Crystal record: Ag2Cr9O19 (C2/m)

The starting structure is that of Na2Ti9O19 (C2/m), with Ti replaced by Cr, and Na replaced by Ag.

Method
VASP relaxed the atoms and the lattice in PBE+U, with PBE PAW potentials (O, Cr_pv, Ag), a 520 eV cutoff, Gaussian smearing of 0.05 eV, U = 3.7 eV on Cr d and 6×6×2 k-points along the computed cell's own vectors. r2SCAN was run once at that geometry, with no U, from the same starting spins. Its potential for Cr has the 3p shell in the core. The spins are collinear and spin–orbit coupling is left out, so no moment has an orbital part. An atom's moment is the part within a sphere round it, so the atoms' moments needn't add up to the cell's. In a test, such moments on V to Ni lay typically 0.2 to 0.4 μB from measured ordered moments. In a test, a search of spin orders like the one below ended with antiparallel spins for three in four known antiferromagnets, and with parallel ones for seven in eight ferromagnets.

Computing times, on virtual CPUs of a shared Intel Xeon server
Method | k-points | Work | Runs | Total CPU time
PBE+U (VASP) | 6×6×2 | 1 cell of 30 atoms, relaxed | 10 | 25 h
r2SCAN (VASP) | 6×6×2 | 1 cell of 30 atoms, fixed geometry | 1 | 7 h
A total includes any relaxation, mostly from another method's geometry, and further runs for band edges, spin states, other properties or references, whose cells and meshes can differ.

In a metal, r2SCAN tends to overstate moments. The PBE+U formation energy is against the pure elements, each relaxed by the same method but with no U on Cr. It includes the fitted corrections of Wang et al. (2021) that the Materials Project uses: −0.687 eV for each O and −1.999 eV for each Cr. In a test on known compounds, such values lay typically 0.05 eV per atom from measured enthalpies, and over 0.18 in one case of ten. It doesn't show whether the crystal is stable against other compounds.

Structure
The crystal is monoclinic (C2/m). Its 30-atom cell in extended XYZ format, in Å:
30
Lattice="6.0997 -1.9304 0.0746 6.0997 1.9304 0.0746 -3.8015 0 14.7209" pbc="T T T"
O 6.415 0 10.943
O 6.687 0 14.825
O 10.294 0 3.848
O 4.539 0 13.021
O -1.896 0 11.022
O 1.711 0 0.045
O 3.859 0 1.849
O -0.402 0 6.015
O 6.429 0 4.35
O 1.983 0 3.927
O 8.716 0 6.206
O 8.353 0 2.179
O 0.045 0 12.691
O 1.969 0 10.52
O 4.199 0 7.435
O 0.082 0 2.233
O 8.316 0 12.637
O 8.8 0 8.855
O -0.318 0 8.664
Cr 6.426 0 13.103
Cr 1.972 0 1.767
Cr -0.037 0 4.119
Cr 10.362 0 1.963
Cr -0.03 0 10.535
Cr -1.901 0 7.36
Cr 8.428 0 4.335
Cr 8.435 0 10.751
Cr -1.964 0 12.907
Ag 6.463 0 6.969
Ag 1.935 0 7.902

Spin moments in μB, in the same order of atoms:
PBE+U: −0.10 −0.34 −0.18 −0.17 −0.18 −0.34 −0.17 −0.27 −0.20 −0.10 −0.32 −0.08 −0.08 −0.20 −0.36 −0.16 −0.16 −0.27 −0.32 2.27 2.27 2.44 2.48 2.74 2.69 2.74 2.44 2.48 −0.28 −0.28
r2SCAN: −0.05 −0.31 −0.13 −0.10 −0.13 −0.31 −0.10 −0.24 −0.14 −0.05 −0.25 −0.04 −0.04 −0.14 −0.30 −0.10 −0.10 −0.24 −0.25 2.13 2.13 2.34 2.37 2.55 2.52 2.55 2.34 2.37 −0.24 −0.24

Results
Property | Method and value
Net spin moment of the 30-atom cell | PBE+U gives 18.00 μB, r2SCAN gives 18.00 μB
Formation energy | PBE+U gives −1.769 eV/atom
Volume | PBE+U gives 11.59 Å³ per atom

In PBE+U the state given has antiparallel spins that don't cancel, and no gap or one of under 0.1 eV. Its spins started with sizes of 4 μB on Cr. The crystal was first relaxed from a start with parallel spins, and two other patterns of signs were then tried at that geometry. The first state is the one given. The nearest other had antiparallel spins that don't cancel, with a net moment of 2.02 μB for this cell, and lay 118 meV per atom of Cr above it. An order that wasn't tried may lie lower. The relaxation kept the symmetry of the atoms and their starting spins. Any distortions of under 0.02 Å were then averaged out.